Relaxed structures: Hf3SnO8

One point defect at a time was put into Hf3SnO8: O vacancy (site 2 of 3); Hf vacancy (site 1 of 2). The perfect cell has 36 atoms. Its lattice was held, and the atoms relaxed.

Hf3SnO8 (C2/m), relaxed in HSE06:
{"group": "C2/m", "cell": {"a": 9.641, "b": 6.435, "c": 4.82, "beta": 90.32}, "sites": [["Hf", "2d", 0, 0.5, 0.5], ["Hf", "4e", 0.25, 0.25, 0], ["O", "4i", 0.1523, 0.5, 0.8083], ["O", "4i", 0.1529, 0, 0.8002], ["O", "8j", 0.0968, 0.2476, 0.3053], ["Sn", "2c", 0, 0, 0.5]]}

Hf3SnO8 (C2/m), relaxed in PBEsol:
{"group": "C2/m", "cell": {"a": 9.638, "b": 6.424, "c": 4.818, "beta": 90.35}, "sites": [["Hf", "2d", 0, 0.5, 0.5], ["Hf", "4e", 0.25, 0.25, 0], ["O", "4i", 0.1525, 0.5, 0.8077], ["O", "4i", 0.1528, 0, 0.8018], ["O", "8j", 0.0975, 0.2492, 0.3046], ["Sn", "2c", 0, 0, 0.5]]}

Hf3SnO8 (C2/m), relaxed in r2SCAN:
{"group": "C2/m", "cell": {"a": 9.642, "b": 6.435, "c": 4.821, "beta": 90.32}, "sites": [["Hf", "2d", 0, 0.5, 0.5], ["Hf", "4e", 0.25, 0.25, 0], ["O", "4i", 0.1523, 0.5, 0.8077], ["O", "4i", 0.1527, 0, 0.8004], ["O", "8j", 0.0971, 0.2482, 0.3047], ["Sn", "2c", 0, 0, 0.5]]}

Hf3SnO8 (C2/m), relaxed in r2SCAN+rVV10:
{"group": "C2/m", "cell": {"a": 9.616, "b": 6.428, "c": 4.807, "beta": 90.32}, "sites": [["Hf", "2d", 0, 0.5, 0.5], ["Hf", "4e", 0.25, 0.25, 0], ["O", "4i", 0.152, 0.5, 0.8082], ["O", "4i", 0.1523, 0, 0.8009], ["O", "8j", 0.0975, 0.2482, 0.3052], ["Sn", "2c", 0, 0, 0.5]]}

A neutral O vacancy (site 2 of 3) in Hf3SnO8 (C2/m), 36-atom cell, relaxed in HSE06:
35
Lattice="4.8067 -3.2177 -4.806 -4.8339 -3.2177 -4.8331 -0.0136 6.4355 -4.8196" pbc="T T T"
Sn -0.022 0.006 -12.043
O 0.901 -1.6 -11.152
O 0.901 1.6 -11.086
O -1.445 0.009 -10.565
Hf 2.34 -1.581 -9.682
Hf -2.37 -1.618 -9.587
Hf -2.376 1.618 -9.595
Hf 2.363 1.654 -9.607
O 1.447 -3.232 -8.731
O -3.32 -0.002 -8.682
O 1.427 0.002 -8.68
O -3.324 3.27 -8.659
O 1.384 3.271 -8.685
O 3.852 1.647 -8.157
O -0.931 -4.827 -8.147
O -0.926 -1.609 -8.132
O -0.922 1.603 -8.1
Hf 0.025 -3.217 -7.185
Sn -0.013 -0.008 -7.213
Hf 0.12 3.181 -7.06
O -4.009 -1.703 -6.397
O 0.95 -1.573 -6.287
O 0.954 1.573 -6.24
O 0.99 4.745 -6.192
O -1.503 -0.03 -5.778
O -1.52 3.276 -5.796
O -1.442 -3.162 -5.689
O 3.28 -3.209 -5.726
O 3.385 0.011 -5.735
Hf -2.639 -1.619 -5.034
Hf 2.436 -1.584 -4.801
O 1.529 0.023 -3.868
O -0.989 1.68 -3.449
Sn -0.269 -0.188 -2.692
Hf -0.045 3.195 -2.475

A neutral O vacancy (site 2 of 3) in Hf3SnO8 (C2/m), 36-atom cell, relaxed in PBEsol:
35
Lattice="4.8042 -3.2119 -4.8034 -4.8333 -3.2119 -4.8324 -0.0145 6.4238 -4.8179" pbc="T T T"
Sn -0.026 0.003 -12.041
O 0.903 -1.608 -11.147
O 0.9 1.602 -11.074
O -1.449 0.008 -10.557
Hf 2.337 -1.574 -9.683
Hf -2.371 -1.617 -9.577
Hf -2.376 1.617 -9.597
Hf 2.358 1.656 -9.596
O 1.455 -3.224 -8.72
O -3.314 0.001 -8.675
O 1.422 0 -8.684
O -3.32 3.264 -8.66
O 1.377 3.272 -8.679
O 3.844 1.632 -8.157
O -0.935 -4.806 -8.148
O -0.932 -1.621 -8.13
O -0.93 1.611 -8.102
Hf 0.033 -3.212 -7.176
Sn -0.018 -0.01 -7.213
Hf 0.122 3.169 -7.049
O -4.01 -1.7 -6.394
O 0.959 -1.577 -6.283
O 0.957 1.574 -6.229
O 0.985 4.739 -6.189
O -1.5 -0.032 -5.766
O -1.529 3.278 -5.805
O -1.441 -3.153 -5.688
O 3.281 -3.206 -5.717
O 3.383 0.015 -5.735
Hf -2.643 -1.616 -5.035
Hf 2.44 -1.579 -4.801
O 1.526 0.02 -3.87
O -0.99 1.691 -3.46
Sn -0.286 -0.202 -2.707
Hf -0.041 3.183 -2.474

A neutral O vacancy (site 2 of 3) in Hf3SnO8 (C2/m), 36-atom cell, relaxed in r2SCAN:
35
Lattice="4.8079 -3.2177 -4.8078 -4.8345 -3.2177 -4.8343 -0.0133 6.4354 -4.821" pbc="T T T"
Sn -0.022 0.004 -12.046
O 0.904 -1.604 -11.152
O 0.905 1.603 -11.086
O -1.447 0.009 -10.568
Hf 2.341 -1.58 -9.685
Hf -2.373 -1.618 -9.585
Hf -2.378 1.62 -9.601
Hf 2.367 1.655 -9.609
O 1.448 -3.229 -8.731
O -3.322 0 -8.684
O 1.427 0.003 -8.684
O -3.326 3.269 -8.661
O 1.386 3.272 -8.687
O 3.851 1.64 -8.161
O -0.934 -4.823 -8.15
O -0.929 -1.613 -8.136
O -0.926 1.608 -8.109
Hf 0.028 -3.217 -7.186
Sn -0.014 -0.008 -7.217
Hf 0.12 3.18 -7.064
O -4.004 -1.702 -6.394
O 0.956 -1.576 -6.288
O 0.956 1.576 -6.24
O 0.986 4.754 -6.199
O -1.501 -0.028 -5.78
O -1.52 3.277 -5.802
O -1.44 -3.161 -5.692
O 3.292 -3.208 -5.726
O 3.385 0.014 -5.738
Hf -2.636 -1.618 -5.032
Hf 2.44 -1.583 -4.804
O 1.525 0.022 -3.866
O -0.989 1.68 -3.449
Sn -0.276 -0.203 -2.699
Hf -0.043 3.189 -2.473

A neutral O vacancy (site 2 of 3) in Hf3SnO8 (C2/m), 36-atom cell, relaxed in r2SCAN+rVV10:
35
Lattice="4.7946 -3.2139 -4.7937 -4.8212 -3.2139 -4.8204 -0.0133 6.4279 -4.807" pbc="T T T"
Sn -0.023 0.002 -12.011
O 0.901 -1.604 -11.116
O 0.902 1.599 -11.053
O -1.448 0.008 -10.54
Hf 2.336 -1.577 -9.656
Hf -2.371 -1.616 -9.555
Hf -2.376 1.62 -9.578
Hf 2.363 1.653 -9.581
O 1.445 -3.223 -8.701
O -3.316 0.004 -8.661
O 1.424 0.005 -8.658
O 1.383 3.268 -8.666
O -3.316 3.264 -8.632
O -0.932 -4.817 -8.126
O -0.928 -1.611 -8.113
O -0.926 1.607 -8.09
O 3.842 1.636 -8.137
Hf 0.029 -3.213 -7.163
Sn -0.014 -0.007 -7.197
Hf 0.115 3.176 -7.051
O -3.987 -1.699 -6.37
O 0.955 -1.573 -6.269
O 0.951 1.576 -6.222
O 0.975 4.761 -6.191
O -1.494 -0.025 -5.764
O -1.516 3.272 -5.787
O -1.432 -3.158 -5.673
O 3.29 -3.204 -5.714
O 3.373 0.016 -5.719
Hf -2.621 -1.614 -5.008
Hf 2.435 -1.581 -4.792
O 1.516 0.02 -3.849
O -0.983 1.671 -3.436
Sn -0.282 -0.214 -2.698
Hf -0.039 3.181 -2.46

A neutral Hf vacancy (site 1 of 2) in Hf3SnO8 (C2/m), 36-atom cell, spin-polarized, relaxed in HSE06:
{"group": "P-1", "cell": {"a": 7.52, "b": 7.555, "c": 8.04, "alpha": 87.5, "beta": 87.73, "gamma": 79.51}, "sites": [["Hf", "1d", 0.5, 0, 0], ["Hf", "1e", 0.5, 0.5, 0], ["Hf", "2i", 0.1407, 0.6672, 0.6662], ["Hf", "2i", 0.1758, 0.1631, 0.6595], ["Hf", "2i", 0.3351, 0.8307, 0.3365], ["O", "2i", 0.0299, 0.2529, 0.8983], ["O", "2i", 0.0851, 0.7863, 0.4276], ["O", "2i", 0.0965, 0.3631, 0.2609], ["O", "2i", 0.1214, 0.9202, 0.774], ["O", "2i", 0.226, 0.411, 0.5712], ["O", "2i", 0.2497, 0.9545, 0.103], ["O", "2i", 0.256, 0.5245, 0.878], ["O", "2i", 0.2988, 0.0811, 0.4411], ["O", "2i", 0.3857, 0.5797, 0.2274], ["O", "2i", 0.4087, 0.7154, 0.5631], ["O", "2i", 0.4192, 0.1239, 0.7755], ["O", "2i", 0.4605, 0.2517, 0.1051], ["Sn", "1a", 0, 0, 0], ["Sn", "2i", 0.3451, 0.3323, 0.3353]]}

A neutral Hf vacancy (site 1 of 2) in Hf3SnO8 (C2/m), 36-atom cell, spin-polarized, relaxed in PBEsol:
{"group": "P-1", "cell": {"a": 7.515, "b": 7.552, "c": 8.03, "alpha": 87.43, "beta": 87.68, "gamma": 79.53}, "sites": [["Hf", "1d", 0.5, 0, 0], ["Hf", "1e", 0.5, 0.5, 0], ["Hf", "2i", 0.1558, 0.6696, 0.6763], ["Hf", "2i", 0.1637, 0.1823, 0.676], ["Hf", "2i", 0.328, 0.8362, 0.3359], ["O", "2i", 0.0458, 0.2403, 0.9033], ["O", "2i", 0.0857, 0.7827, 0.4314], ["O", "2i", 0.0895, 0.3728, 0.2601], ["O", "2i", 0.1211, 0.924, 0.7661], ["O", "2i", 0.2238, 0.4176, 0.5644], ["O", "2i", 0.253, 0.9521, 0.102], ["O", "2i", 0.2624, 0.5418, 0.8802], ["O", "2i", 0.2866, 0.087, 0.4404], ["O", "2i", 0.3826, 0.5811, 0.2313], ["O", "2i", 0.4093, 0.7193, 0.5628], ["O", "2i", 0.4225, 0.1205, 0.7705], ["O", "2i", 0.4551, 0.2514, 0.104], ["Sn", "1a", 0, 0, 0], ["Sn", "2i", 0.3444, 0.3315, 0.3357]]}

A neutral Hf vacancy (site 1 of 2) in Hf3SnO8 (C2/m), 36-atom cell, spin-polarized, relaxed in r2SCAN:
{"group": "P-1", "cell": {"a": 7.522, "b": 7.556, "c": 8.041, "alpha": 87.49, "beta": 87.72, "gamma": 79.51}, "sites": [["Hf", "1d", 0.5, 0, 0], ["Hf", "1e", 0.5, 0.5, 0], ["Hf", "2i", 0.1441, 0.6663, 0.6698], ["Hf", "2i", 0.1744, 0.1656, 0.6619], ["Hf", "2i", 0.3336, 0.8319, 0.3373], ["O", "2i", 0.0289, 0.2529, 0.8974], ["O", "2i", 0.085, 0.7855, 0.428], ["O", "2i", 0.095, 0.3633, 0.257], ["O", "2i", 0.1226, 0.9207, 0.7729], ["O", "2i", 0.2231, 0.4126, 0.5674], ["O", "2i", 0.2497, 0.9554, 0.1035], ["O", "2i", 0.2609, 0.5241, 0.8747], ["O", "2i", 0.2968, 0.0817, 0.4416], ["O", "2i", 0.3839, 0.5802, 0.2278], ["O", "2i", 0.4096, 0.7151, 0.5628], ["O", "2i", 0.4197, 0.1243, 0.7747], ["O", "2i", 0.4604, 0.2509, 0.1049], ["Sn", "1a", 0, 0, 0], ["Sn", "2i", 0.3444, 0.3312, 0.3342]]}

A neutral Hf vacancy (site 1 of 2) in Hf3SnO8 (C2/m), 36-atom cell, spin-polarized, relaxed in r2SCAN+rVV10:
{"group": "P-1", "cell": {"a": 7.503, "b": 7.537, "c": 8.027, "alpha": 87.56, "beta": 87.79, "gamma": 79.48}, "sites": [["Hf", "1d", 0.5, 0, 0], ["Hf", "1e", 0.5, 0.5, 0], ["Hf", "2i", 0.1444, 0.6673, 0.6705], ["Hf", "2i", 0.1739, 0.168, 0.663], ["Hf", "2i", 0.3334, 0.8325, 0.3378], ["O", "2i", 0.0259, 0.2546, 0.8978], ["O", "2i", 0.0848, 0.7858, 0.4287], ["O", "2i", 0.095, 0.3615, 0.2538], ["O", "2i", 0.1241, 0.9216, 0.7731], ["O", "2i", 0.2219, 0.4141, 0.566], ["O", "2i", 0.2493, 0.9569, 0.1042], ["O", "2i", 0.2603, 0.5209, 0.8746], ["O", "2i", 0.2969, 0.0822, 0.4426], ["O", "2i", 0.3827, 0.5807, 0.2275], ["O", "2i", 0.4099, 0.7142, 0.563], ["O", "2i", 0.4197, 0.1258, 0.7751], ["O", "2i", 0.4625, 0.2505, 0.1055], ["Sn", "1a", 0, 0, 0], ["Sn", "2i", 0.3438, 0.3314, 0.3339]]}
